Relaxed structures: CoNiC2O6

Biaxial strain was applied to CoNiC2O6 in the (10-10) plane. Positive strain is tensile. The atoms and the rest of the lattice relaxed, so that the only stress is the imposed one.

CoNiC2O6 (R-3), -1.6% biaxial strain in the (10-10) plane, spin-polarized, relaxed in PBE (VASP):
{"group": "P-1", "cell": {"a": 4.586, "b": 4.683, "c": 5.593, "alpha": 114.74, "beta": 90.02, "gamma": 119.28}, "sites": [["C", "2i", 0.2508, 0.5016, 0.7524], ["Co", "1f", 0.5, 0, 0.5], ["Ni", "1a", 0, 0, 0], ["O", "2i", 0.0309, 0.4965, 0.2486], ["O", "2i", 0.25, 0.223, 0.7509], ["O", "2i", 0.4702, 0.2242, 0.2479]]}

CoNiC2O6 (R-3), -0.8% biaxial strain in the (10-10) plane, spin-polarized, relaxed in PBE (VASP):
{"group": "P-1", "cell": {"a": 4.623, "b": 4.671, "c": 5.63, "alpha": 114.5, "beta": 90.01, "gamma": 119.64}, "sites": [["C", "2i", 0.2509, 0.5017, 0.7525], ["Co", "1f", 0.5, 0, 0.5], ["Ni", "1a", 0, 0, 0], ["O", "2i", 0.0288, 0.4964, 0.2485], ["O", "2i", 0.249, 0.222, 0.7512], ["O", "2i", 0.4697, 0.2228, 0.2482]]}

CoNiC2O6 (R-3), +0.8% biaxial strain in the (10-10) plane, spin-polarized, relaxed in PBE (VASP):
{"group": "P-1", "cell": {"a": 4.65, "b": 4.651, "c": 5.703, "alpha": 65.94, "beta": 65.94, "gamma": 60.67}, "sites": [["C", "2i", 0.2506, 0.2511, 0.2475], ["Co", "1h", 0.5, 0.5, 0.5], ["Ni", "1a", 0, 0, 0], ["O", "2i", 0.0252, 0.4712, 0.7516], ["O", "2i", 0.2468, 0.9735, 0.248], ["O", "2i", 0.4697, 0.7508, 0.7511]]}

CoNiC2O6 (R-3), +1.6% biaxial strain in the (10-10) plane, spin-polarized, relaxed in PBE (VASP):
{"group": "P-1", "cell": {"a": 4.641, "b": 4.641, "c": 5.739, "alpha": 66.17, "beta": 66.18, "gamma": 61.34}, "sites": [["C", "2i", 0.2501, 0.2517, 0.2475], ["Co", "1h", 0.5, 0.5, 0.5], ["Ni", "1a", 0, 0, 0], ["O", "2i", 0.0237, 0.4725, 0.7517], ["O", "2i", 0.2454, 0.9743, 0.2474], ["O", "2i", 0.4702, 0.7492, 0.7505]]}

CoNiC2O6 (R-3), +1.6% biaxial strain in the (10-10) plane, other dimensions held, spin-polarized, relaxed in PBE (VASP):
{"group": "P-1", "cell": {"a": 4.679, "b": 4.679, "c": 5.737, "alpha": 66.14, "beta": 66.14, "gamma": 60.79}, "sites": [["C", "2i", 0.2516, 0.2503, 0.2475], ["Co", "1h", 0.5, 0.5, 0.5], ["Ni", "1a", 0, 0, 0], ["O", "2i", 0.0245, 0.7535, 0.7523], ["O", "2i", 0.2498, 0.5286, 0.2492], ["O", "2i", 0.4725, 0.0236, 0.7517]]}
